Relaxed structures: BaSrCd4P4

One point defect at a time was put into BaSrCd4P4: Cd vacancy (site 1 of 2); Ba interstitial; Cu interstitial. The perfect cell has 30 atoms. Its lattice was held, and the atoms relaxed.

BaSrCd4P4 (C2/m), relaxed in r2SCAN:
{"group": "C2/m", "cell": {"a": 16.737, "b": 4.394, "c": 7.603, "beta": 117.0}, "sites": [["Ba", "2d", 0, 0.5, 0.5], ["Cd", "4i", 0.1833, 0, 0.5175], ["Cd", "4i", 0.184, 0.5, 0.0165], ["P", "4i", 0.1306, 0.5, 0.2936], ["P", "4i", 0.1306, 0, 0.8015], ["Sr", "2a", 0, 0, 0]]}

A neutral Cd vacancy (site 1 of 2) in BaSrCd4P4 (C2/m), 30-atom cell, spin-polarized, relaxed in r2SCAN:
29
Lattice="-4.3917 0.0012 -7.4571 -4.3874 -7.6066 -0.0013 -6.5864 3.8076 7.4558" pbc="T T T"
Sr -8.762 -7.581 -7.382
Ba -6.607 -3.833 -7.427
P -8.868 -5.054 -5.505
P -6.565 -1.252 -5.456
Cd -8.79 -2.557 -4.708
Cd -4.368 -2.549 -4.71
Cd -6.603 1.295 -4.707
Cd -8.607 -5.173 -2.877
Cd -6.578 -1.267 -2.713
P -4.402 -2.561 -1.98
P -8.758 -2.55 -1.955
P -6.585 1.271 -1.965
P -6.533 -6.325 -1.811
Ba -11.005 -3.783 0.028
Sr -6.592 -3.812 0.003
Sr -8.764 0.002 -0.019
Ba -4.377 -0.005 0.003
P -10.873 -1.212 1.937
P -8.804 2.474 1.945
P -8.785 -5.052 1.984
P -6.592 -1.279 1.969
Cd -8.776 -2.516 2.738
Cd -6.62 1.266 2.749
Cd -11.113 -1.327 4.575
Cd -8.796 2.712 4.598
Cd -8.781 -5.071 4.739
Cd -6.585 -1.263 4.741
P -8.829 -2.539 5.475
P -6.587 1.298 5.506

A neutral Cd vacancy (site 1 of 2) in BaSrCd4P4 (C2/m), 30-atom cell, spin-polarized, relaxed in PBEsol:
29
Lattice="-4.3398 0.0021 -7.3344 -4.3347 -7.5179 -0.0009 -6.5098 3.7643 7.3334" pbc="T T T"
Sr -8.654 -7.49 -7.261
Ba -6.529 -3.788 -7.304
P -8.747 -5.001 -5.419
P -6.488 -1.239 -5.381
Cd -4.305 -2.525 -4.652
Cd -8.692 -2.526 -4.64
Cd -6.527 1.283 -4.638
Cd -8.51 -5.109 -2.815
Cd -6.491 -1.256 -2.671
P -8.655 -2.518 -1.909
P -4.34 -2.533 -1.936
P -6.507 1.256 -1.918
P -6.454 -6.253 -1.768
Sr -6.51 -3.768 0.01
Ba -10.87 -3.742 0.017
Sr -8.667 0.007 -0.005
Ba -4.325 -0.006 0.003
P -8.685 -4.995 1.937
P -6.518 -1.256 1.925
P -10.777 -1.218 1.895
P -8.699 2.483 1.904
Cd -8.683 -2.484 2.682
Cd -6.554 1.261 2.693
Cd -10.969 -1.306 4.518
Cd -8.691 2.669 4.539
Cd -8.678 -5.013 4.661
Cd -6.504 -1.246 4.663
P -8.722 -2.506 5.393
P -6.513 1.282 5.429

A neutral Ba interstitial in BaSrCd4P4 (C2/m), 30-atom cell, relaxed in r2SCAN:
31
Lattice="-4.3917 0.0012 -7.4571 -4.3874 -7.6066 -0.0013 -6.5864 3.8076 7.4558" pbc="T T T"
P -8.824 -5.044 -5.512
P -6.581 -1.258 -5.489
Cd -8.808 -2.509 -4.872
Sr -4.381 0.007 -3.827
Cd -6.838 -1.393 -2.763
Cd -8.781 -4.769 -2.749
P -6.586 -6.291 -2.183
P -4.438 -2.545 -2.158
P -6.589 1.245 -2.173
P -8.898 -2.44 -1.881
Ba -11.072 -3.854 -0.144
Sr -6.59 -3.79 -0.113
Sr -8.72 0.037 -0.086
Ba -4.376 -0.012 -0.099
P -10.827 -1.312 1.678
P -8.865 -5.007 1.756
P -6.58 -1.29 1.814
P -8.795 2.498 1.979
Cd -6.815 -6.193 2.508
Cd -12.92 -2.386 2.532
Cd -10.98 1.001 2.537
Cd -8.74 -2.543 2.584
Cd -6.56 1.224 2.608
Cd -8.766 -5.05 4.566
Cd -10.952 -1.255 4.613
Cd -6.624 -1.277 4.585
Cd -8.525 2.382 4.722
P -8.81 -2.531 5.3
P -6.423 1.187 5.418
Ba -10.973 -3.789 7.308
Ba -8.794 0.003 7.324

A neutral Ba interstitial in BaSrCd4P4 (C2/m), 30-atom cell, relaxed in PBEsol:
31
Lattice="-4.3398 0.0021 -7.3344 -4.3347 -7.5179 -0.0009 -6.5098 3.7643 7.3334" pbc="T T T"
P -8.71 -4.986 -5.426
P -6.504 -1.245 -5.413
Cd -8.701 -2.48 -4.772
Sr -4.331 0.008 -3.765
Cd -8.674 -4.718 -2.686
Cd -6.753 -1.379 -2.705
P -6.505 -6.224 -2.132
P -4.381 -2.514 -2.115
P -6.511 1.233 -2.132
P -8.801 -2.407 -1.823
Ba -10.948 -3.812 -0.144
Sr -6.506 -3.747 -0.107
Sr -8.608 0.047 -0.081
Ba -4.326 -0.014 -0.101
P -10.696 -1.3 1.617
P -8.764 -4.948 1.7
P -6.497 -1.274 1.773
P -8.692 2.478 1.94
Cd -6.733 -6.124 2.457
Cd -8.636 -2.515 2.535
Cd -12.773 -2.35 2.482
Cd -10.854 0.992 2.48
Cd -6.48 1.212 2.569
Cd -8.67 -4.989 4.488
Cd -6.552 -1.259 4.512
Cd -10.825 -1.241 4.523
Cd -8.428 2.361 4.651
P -8.711 -2.501 5.23
P -6.351 1.175 5.354
Ba -10.842 -3.743 7.195
Ba -8.693 0.003 7.2

A neutral Cu interstitial in BaSrCd4P4 (C2/m), 30-atom cell, relaxed in r2SCAN:
31
Lattice="-4.3917 0.0012 -7.4571 -4.3874 -7.6066 -0.0013 -6.5864 3.8076 7.4558" pbc="T T T"
Ba -6.588 -3.793 -7.401
P -8.797 -5.196 -5.447
P -6.452 -1.191 -5.444
Cu -4.398 0.021 -4.764
Cd -8.743 -2.555 -4.73
Cd -6.448 -6.261 -4.645
Cd -4.384 -2.672 -4.623
Cd -6.727 1.351 -4.627
Cd -8.798 -5.074 -2.673
Cd -6.586 -1.261 -2.68
P -6.566 -6.311 -1.911
P -4.424 -2.557 -1.889
P -8.75 -2.528 -1.938
P -6.631 1.255 -1.887
Ba -10.983 -3.798 0.018
Sr -8.782 0.002 0.016
Sr -6.574 -3.799 0.058
Ba -4.382 -0.014 0.064
P -8.796 -5.032 1.97
P -10.909 -1.264 1.96
P -6.617 -1.273 1.974
P -8.885 2.583 1.984
Cd -6.64 1.277 2.744
Cd -8.755 -2.53 2.777
Cd -8.803 -5.067 4.749
Cd -6.555 -1.276 4.73
Cd -10.944 -1.26 4.8
Cd -8.816 2.538 4.77
P -8.78 -2.539 5.513
P -6.581 1.267 5.501
Sr -10.97 -3.811 7.25

A neutral Cu interstitial in BaSrCd4P4 (C2/m), 30-atom cell, relaxed in PBEsol:
31
Lattice="-4.3398 0.0021 -7.3344 -4.3347 -7.5179 -0.0009 -6.5098 3.7643 7.3334" pbc="T T T"
Ba -6.507 -3.75 -7.288
P -8.689 -5.126 -5.373
P -6.385 -1.182 -5.376
Cd -8.636 -2.523 -4.651
Cd -6.366 -6.184 -4.581
Cd -4.332 -2.647 -4.558
Cu -4.347 0.018 -4.582
Cd -6.655 1.338 -4.567
Cd -8.694 -5.022 -2.632
Cd -6.5 -1.242 -2.639
P -6.487 -6.237 -1.864
P -8.645 -2.5 -1.897
P -4.371 -2.528 -1.842
P -6.554 1.244 -1.845
Ba -10.852 -3.752 0.011
Sr -8.678 0.004 0.01
Sr -6.5 -3.755 0.051
Ba -4.333 -0.01 0.053
P -8.702 -4.971 1.916
P -10.773 -1.252 1.902
P -6.529 -1.259 1.928
P -8.781 2.557 1.935
Cd -8.647 -2.502 2.727
Cd -6.567 1.265 2.693
Cd -8.704 -5.004 4.672
Cd -6.478 -1.259 4.657
Cd -10.814 -1.248 4.717
Cd -8.718 2.516 4.693
P -8.674 -2.508 5.439
P -6.51 1.255 5.422
Sr -10.84 -3.764 7.163
